Relaxed structures: Ca2Pt4NiGe3

One point defect at a time was put into Ca2Pt4NiGe3: H interstitial; C interstitial. The perfect cell has 30 atoms. Its lattice was held, and the atoms relaxed.

Ca2Pt4NiGe3 (P-4m2), relaxed in r2SCAN:
{"group": "P-4m2", "cell": {"a": 4.103, "c": 10.682}, "sites": [["Ca", "2g", 0, 0.5, 0.759], ["Ge", "1b", 0.5, 0.5, 0], ["Ge", "2g", 0, 0.5, 0.3611], ["Ni", "1a", 0, 0, 0], ["Pt", "1c", 0.5, 0.5, 0.5], ["Pt", "1d", 0, 0, 0.5], ["Pt", "2g", 0, 0.5, 0.1354]]}

Ca2Pt4NiGe3 (P-4m2), relaxed in PBEsol:
{"group": "P-4m2", "cell": {"a": 4.049, "c": 10.78}, "sites": [["Ca", "2g", 0, 0.5, 0.7595], ["Ge", "1b", 0.5, 0.5, 0], ["Ge", "2g", 0, 0.5, 0.3602], ["Ni", "1a", 0, 0, 0], ["Pt", "1c", 0.5, 0.5, 0.5], ["Pt", "1d", 0, 0, 0.5], ["Pt", "2g", 0, 0.5, 0.1371]]}

A neutral H interstitial in Ca2Pt4NiGe3 (P-4m2), 30-atom cell, relaxed in r2SCAN:
31
Lattice="4.1032 4.1032 0 -8.2064 4.1032 0 0 0 10.682" pbc="T T T"
Ni -0.005 3.977 0.028
Ni -4.106 4.136 0.028
Ge -2.025 6.146 0.034
Ni 0.025 0.264 0.134
Ge -1.936 2.033 0.066
Ge 1.91 2.026 0.072
Pt -6.103 4.074 1.526
Pt -2.06 4.101 1.482
Pt 2.02 4.082 1.514
Ca 0.016 6.128 2.592
Ca -4.105 6.183 2.566
Ca -0.006 2.05 2.708
Ge -6.12 4.071 3.928
Ge -2.09 4.135 3.893
Ge 2.063 4.097 3.912
Pt -2.09 2.067 5.342
Pt -0.012 4.141 5.335
Pt -4.098 4.106 5.447
Pt -6.12 6.147 5.366
Pt -2.047 6.147 5.444
Pt -4.09 8.173 5.374
Ge -0.011 2.062 6.725
Ge -4.1 2.056 6.92
Ge -4.097 6.153 6.919
Ca 2.012 4.112 8.09
Ca -6.112 4.106 8.16
Ca -2.063 4.13 8.181
Pt -0.015 2.089 9.083
H -4.141 8.005 9.265
Pt -4.031 2.019 9.351
Pt -4.166 6.236 9.384

A neutral H interstitial in Ca2Pt4NiGe3 (P-4m2), 30-atom cell, relaxed in PBEsol:
31
Lattice="4.0486 4.0486 0 -8.0973 4.0486 0 0 0 10.7804" pbc="T T T"
Ni -0.005 3.934 0.007
Ni -4.061 4.105 0.012
Ge -2.016 6.097 0.042
Ge -1.963 2.006 0.072
Ge 1.948 1.998 0.059
Ni 0.035 0.12 0.163
Pt 1.982 4.021 1.538
Pt -2.032 4.061 1.497
Pt -6.008 4.043 1.574
Ca -4.038 6.103 2.626
Ca 0.014 6.058 2.62
Ca -0.013 2.009 2.69
Ge 2.018 4.039 3.934
Ge -2.043 4.067 3.909
Ge -6.04 4.036 3.964
Pt -2.049 2.032 5.403
Pt -0.013 4.064 5.416
Pt -6.059 6.072 5.442
Pt -4.045 8.082 5.42
Pt -4.034 4.05 5.482
Pt -2.015 6.064 5.468
Ge -0.025 2.021 6.865
Ge -4.041 2.02 6.979
Ge -4.036 6.084 6.966
Ca 1.951 4.034 8.172
Ca -6.003 4.053 8.201
Ca -2.031 4.064 8.271
Pt -0.019 1.976 9.244
H -4.068 8.048 9.31
Pt -4.007 2.003 9.407
Pt -4.085 6.166 9.393

A neutral C interstitial in Ca2Pt4NiGe3 (P-4m2), 30-atom cell, relaxed in r2SCAN:
31
Lattice="4.1032 4.1032 0 -8.2064 4.1032 0 0 0 10.682" pbc="T T T"
Ge -2.126 2.075 0.05
Ge -6.071 6.166 0.114
Ge -2.033 6.151 0.074
Ni -4.13 8.053 0.368
Pt -6.056 4.108 1.539
Pt -2.056 4.102 1.465
Pt 1.919 4.132 1.546
Ca -0.023 2.026 2.609
Ca -4.115 2.07 2.651
Ca -4.082 6.146 2.71
Ge -6.157 4.115 3.929
Ge -2.033 4.085 3.869
Ge 2.026 4.111 3.934
Pt -4.083 4.089 5.348
Pt -2.022 6.137 5.342
Pt -0.007 0.018 5.363
Pt -2.062 2.065 5.391
Pt 2.037 2.059 5.398
Pt -0.018 4.099 5.4
Ge -4.067 6.154 6.761
Ge -0.026 2.049 6.856
Ge -4.103 2.052 6.86
Ca -6.009 4.125 8.007
Ca 1.91 4.102 8.066
Ca -2.043 4.096 8.162
Pt -4.074 6.249 9.184
Pt -4.134 2.081 9.272
C -8.179 4.102 9.337
Pt 0.027 1.943 9.351
Ni -0.01 4.058 10.648
Ni -4.108 4.227 10.626

A neutral C interstitial in Ca2Pt4NiGe3 (P-4m2), 30-atom cell, relaxed in PBEsol:
31
Lattice="4.0486 4.0486 0 -8.0973 4.0486 0 0 0 10.7804" pbc="T T T"
Ge -2.116 2.042 0.048
Ge -5.983 6.084 0.115
Ge -2.001 6.068 0.077
Ni -4.079 7.929 0.367
Pt -2.023 4.042 1.494
Pt -5.971 4.05 1.567
Pt 1.884 4.078 1.578
Ca -0.023 1.987 2.619
Ca -4.062 2.046 2.686
Ca -4.027 6.069 2.727
Ge -2 4.027 3.891
Ge -6.077 4.067 3.948
Ge 1.998 4.05 3.957
Pt -0.007 0.018 5.424
Pt -2.03 2.034 5.44
Pt -4.028 4.04 5.393
Pt -2 6.059 5.385
Pt 2.01 2.031 5.451
Pt -0.017 4.04 5.452
Ge -4.011 6.07 6.845
Ge -4.052 2.029 6.924
Ge -0.026 2.021 6.949
Ca -5.937 4.074 8.067
Ca 1.886 4.05 8.14
Ca -2.011 4.039 8.243
Pt -4.088 2.066 9.323
Pt -4.012 6.153 9.253
Pt 0.027 1.929 9.435
C -8.068 4.046 9.424
Ni -0.005 4.033 10.746
Ni -4.051 4.165 10.734
